Crystal record: CrTiCP (Pm)

CrTiCP was derived from CrTiCN (R3m; itself made from Ti2CN by substitution) by replacing N by P.

PBEsol: plane-wave DFT (VASP), gave the structure

Computing times, on virtual CPUs of a shared server
Method | k-points | One run
PBEsol (VASP) | 13×8×8 | 88 s on 6 CPUs
r2SCAN (VASP) | 13×8×8 | 3.5 min on 8 CPUs
One run is the wall time to compute the 8-atom cell from scratch, at fixed geometry with those k-points, plus any analysis of its bands, orbitals and charges, which differs between methods.

The properties listed below are for a state with no moment on Cr. The formation energy's elemental references include diamond-cubic C and orthorhombic P. The density of states is a broadened average over interpolated bands, and can be 20% or more from the value at the Fermi level itself.

The crystal is monoclinic (Pm). Its primitive cell in extended XYZ format, in Å:
8
Lattice="-2.9971 0 0 0 1.7588 -5.7519 0 -5.2087 -0.0148" pbc="T T T"
C 0 -0.051 -0.137
C -1.499 -2.569 -0.065
P -1.499 -4.078 -2.788
P 0 -1.919 -2.785
Ti -1.499 -2.598 -4.759
Ti 0 0.009 -4.623
Cr 0 -3.456 -1.047
Cr -1.499 -0.896 -1.112

Property | PBEsol
Formation energy (eV/atom) | −0.587
Volume per atom (Å³) | 11.23
Density of states within 0.4 eV of E_F (states/eV per atom) | 0.66

It has no band gap in PBEsol, and the states at the Fermi level are mainly Cr d and Ti d.